Ti3VWC5 (R3m)

The starting structure is that of WTi4C5 (R-3m), with 1/4 of the Ti replaced by V in one ordered arrangement.

PBE: plane-wave DFT (Quantum ESPRESSO), gave the structure
PET-OMAD-S: machine-learned potential, relaxed for itself

Computing times, on virtual CPUs of a shared server
Method | k-points | One run
PBE (Quantum ESPRESSO) | 12×12×12 | 5.2 min on 16 CPUs
PET-OMAD-S | n/a | under 1 s on 1 CPU
One run is the wall time to compute the 10-atom cell from scratch, at fixed geometry with those k-points, plus any analysis of its bands, orbitals and charges, which differs between methods.

The density of states is a broadened average over interpolated bands, and can be 20% or more from the value at the Fermi level itself. The formation energy's elemental references include diamond-cubic C. The k-mesh alone can make changes of about 3% in the density of states, so its trend here is hardly resolved.

The crystal is trigonal (R3m). Its primitive cell in fractional coordinates:
a, b, c = 3.043, 3.043, 12.572 Å; α, β, γ = 96.95°, 96.95°, 60°
C 0.4016 0.4016 0.2049
C 0.6001 0.6001 0.8002
C 0.0009 0.0009 0.0027
C 0.7978 0.7978 0.3935
C 0.1994 0.1994 0.5981
Ti 0.9004 0.9004 0.7013
Ti 0.3008 0.3008 0.9023
Ti 0.7009 0.7009 0.1028
V 0.0994 0.0994 0.2982
W 0.4987 0.4987 0.4961

Property | PBE | PET-OMAD-S
Formation energy (eV/atom) | −0.629 | −0.675
Volume per atom (Å³) | 9.98 | 9.72
Bulk modulus (GPa) | n/a | 275
Density of states at E_F (states/eV per atom) | 0.40 | n/a

It has no band gap in PBE, and the states at the Fermi level are mainly V d, Ti d and W d.

At 0 K, PET-OMAD-S finds it unstable, with imaginary vibration in a supercell of 40 atoms (down to 94i cm⁻¹).